Relaxed structures: KHS

In KHS, every K atom was replaced by Na or Rb. Each began in the structure of KHS, and the atoms and the lattice relaxed within its symmetry.

NaHS (P21/m), relaxed in PBEsol (GPAW):
{"group": "P2_1/m", "cell": {"a": 3.803, "b": 4.504, "c": 5.857, "beta": 99.44}, "sites": [["H", "2e", 0.4288, 0.75, 0.609], ["Na", "2e", 0.2375, 0.25, 0.7678], ["S", "2e", 0.2434, 0.25, 0.2549]]}

RbHS (P21/m), held on the lattice of KHS, relaxed in PBEsol (GPAW):
{"group": "P2_1/m", "cell": {"a": 4.273, "b": 4.868, "c": 6.494, "beta": 101.48}, "sites": [["H", "2e", 0.4479, 0.75, 0.5857], ["Rb", "2e", 0.2299, 0.25, 0.7691], ["S", "2e", 0.273, 0.25, 0.2707]]}
